Tetragonal Fe3Pt2Ni3 from first principles

The starting structure is that of PtNi3 (Pm-3m), with half of the Ni replaced by Fe in one ordered arrangement.

How was it computed?
The geometry is from PBE (VASP, 450 eV cutoff) under symmetry constraints. Single-point runs followed with r2SCAN (VASP). Values from the machine-learned potential MACE-MPA-0 follow a separate relaxation.

Computing times, on virtual CPUs of a shared server
Method | k-points | One run
PBE (VASP) | 11×11×5 | 3.9 min on 2 CPUs
r2SCAN (VASP) | 11×11×5 | 13 min on 4 CPUs
MACE-MPA-0 | n/a | under 1 s on 1 CPU
One run is the wall time to compute the 8-atom cell from scratch, at fixed geometry with those k-points, plus any analysis of its bands, orbitals and charges, which differs between methods.

The density of states is a broadened average over interpolated bands, and can be 20% or more from the value at the Fermi level itself. Bulk Fe3Pt2Ni3 was computed with parallel spins. At its relaxed geometry under PBE, one antiparallel start ends about 30 meV per magnetic atom higher, and no other order was tried.

What does the calculation predict?
Property | Method and value
Formation energy (eV/atom) | PBE gives −0.149, MACE-MPA-0 gives −0.148
Bulk modulus (GPa) | MACE-MPA-0 gives 205
Density of states within 0.4 eV of E_F (states/eV per atom) | PBE gives 0.97, r2SCAN gives 0.71

What is known of its stability?
At 0 K, MACE-MPA-0 finds no imaginary vibration in a supercell of 32 atoms.

Where are the atoms?
The crystal is tetragonal (P-4m2). Its primitive cell in extended XYZ format, in Å:
8
Lattice="3.6953 0 0 0 3.6953 0 0 0 7.3955" pbc="T T T"
Fe 1.848 0 1.894
Fe 1.848 1.848 0
Fe 0 1.848 5.502
Ni 0 1.848 1.837
Ni 1.848 0 5.559
Ni 1.848 1.848 3.698
Pt 0 0 0
Pt 0 0 3.698